Relaxed structures: Si3N4

Biaxial strain was applied to Si3N4 in the (0001) plane. Positive strain is tensile. The atoms and the rest of the lattice relaxed, so that the only stress is the imposed one.

Si3N4 (P63/m), -1% biaxial strain in the (0001) plane, relaxed in PBEsol (VASP):
{"group": "P6_3/m", "cell": {"a": 7.551, "c": 2.924}, "sites": [["N", "2d", "1/3", "2/3", 0.75], ["N", "6h", 0.0294, 0.3297, 0.25], ["Si", "6h", 0.1723, 0.4058, 0.75]]}

Si3N4 (P63/m), -0.5% biaxial strain in the (0001) plane, relaxed in PBEsol (VASP):
{"group": "P6_3/m", "cell": {"a": 7.589, "c": 2.917}, "sites": [["N", "2d", "1/3", "2/3", 0.75], ["N", "6h", 0.0295, 0.3298, 0.25], ["Si", "6h", 0.1732, 0.4061, 0.75]]}

Si3N4 (P63/m), +0.5% biaxial strain in the (0001) plane, relaxed in PBEsol (VASP):
{"group": "P6_3/m", "cell": {"a": 7.665, "c": 2.905}, "sites": [["N", "2d", "1/3", "2/3", 0.75], ["N", "6h", 0.0297, 0.3301, 0.25], ["Si", "6h", 0.1746, 0.4066, 0.75]]}

Si3N4 (P63/m), +1% biaxial strain in the (0001) plane, relaxed in PBEsol (VASP):
{"group": "P6_3/m", "cell": {"a": 7.703, "c": 2.9}, "sites": [["N", "2d", "1/3", "2/3", 0.75], ["N", "6h", 0.0298, 0.3302, 0.25], ["Si", "6h", 0.1753, 0.4068, 0.75]]}

Si3N4 (P63/m), +1% biaxial strain in the (0001) plane, other dimensions held, relaxed in PBEsol (VASP):
{"group": "P6_3/m", "cell": {"a": 7.703, "c": 2.911}, "sites": [["N", "2d", "1/3", "2/3", 0.75], ["N", "6h", 0.0302, 0.3303, 0.25], ["Si", "6h", 0.1754, 0.4067, 0.75]]}
